Relaxed structures: Ti5NbN6

Films of Ti5NbN6 with (100) faces were cut to different thicknesses. Each has the bulk's composition, and bare surfaces. Indices refer to the conventional cell of the ordered crystal (C2/m). On the cubic axes of the simpler crystal in which Ti and Nb aren't told apart, (100) is of the type {110}. The in-plane lattice was held at the bulk's, and all atoms relaxed.

The (100) surface of Ti5NbN6 (C2/m), 4.5 Å film, relaxed in PBEsol:
12
Lattice="8.4667 0 0 0 2.9949 0 0 0 16.1471" pbc="T T F"
N 2.113 0 6.6
N 6.346 0 6.572
Ti 0.046 0 6.747
Ti 4.18 0 6.747
N 0.038 1.497 8.074
Ti 2.113 1.497 8.074
N 4.188 1.497 8.074
Nb 6.347 1.497 8.074
Ti 0.046 0 9.4
Ti 4.18 0 9.4
N 2.113 0 9.547
N 6.347 0 9.575

The (100) surface of Ti5NbN6 (C2/m), 9.0 Å film, relaxed in PBEsol:
24
Lattice="8.4667 0 0 0 2.9949 0 0 0 20.6442" pbc="T T F"
N 6.34 0 6.533
N 2.112 0 6.63
Ti 0.004 0 6.757
Ti 4.212 0 6.761
Ti 2.112 1.497 7.983
Nb 6.344 1.497 8.002
N 0.034 1.497 8.053
N 4.188 1.497 8.064
Ti 0.011 0 9.545
Ti 4.211 0 9.55
N 2.114 0 9.593
N 6.341 0 9.629
N 8.465 1.497 11.015
Ti 2.128 1.497 11.094
N 4.225 1.497 11.051
Ti 6.329 1.497 11.099
N 2.152 0 12.58
N 6.306 0 12.591
Nb 8.462 0 12.642
Ti 4.228 0 12.661
Ti 2.127 1.497 13.883
Ti 6.336 1.497 13.887
N 4.228 1.497 14.014
N 0 1.497 14.111

The (100) surface of Ti5NbN6 (C2/m), 13.5 Å film, relaxed in PBEsol:
36
Lattice="8.4667 0 0 0 2.9949 0 0 0 25.1412" pbc="T T F"
N 6.337 0 6.527
N 2.116 0 6.629
Ti 8.455 0 6.75
Ti 4.229 0 6.771
N 0.035 1.497 8.043
Ti 2.11 1.497 7.966
Nb 6.346 1.497 8.013
N 4.188 1.497 8.067
Ti 0.013 0 9.533
N 2.112 0 9.593
Ti 4.203 0 9.567
N 6.339 0 9.634
N 8.461 1.497 10.99
Ti 2.109 1.497 11.114
N 4.223 1.497 11.064
Ti 6.341 1.497 11.112
N 2.156 0 12.565
Ti 4.226 0 12.571
N 6.296 0 12.576
Nb 8.46 0 12.571
Ti 2.112 1.497 14.03
Ti 6.344 1.497 14.028
N 4.23 1.497 14.077
N 8.458 1.497 14.151
N 2.113 0 15.507
N 6.341 0 15.548
Ti 4.25 0 15.574
Ti 8.44 0 15.609
Nb 2.106 1.497 17.129
N 4.265 1.497 17.075
N 8.418 1.497 17.098
Ti 6.343 1.497 17.175
Ti 4.224 0 18.371
Ti 8.464 0 18.391
N 6.336 0 18.512
N 2.116 0 18.614
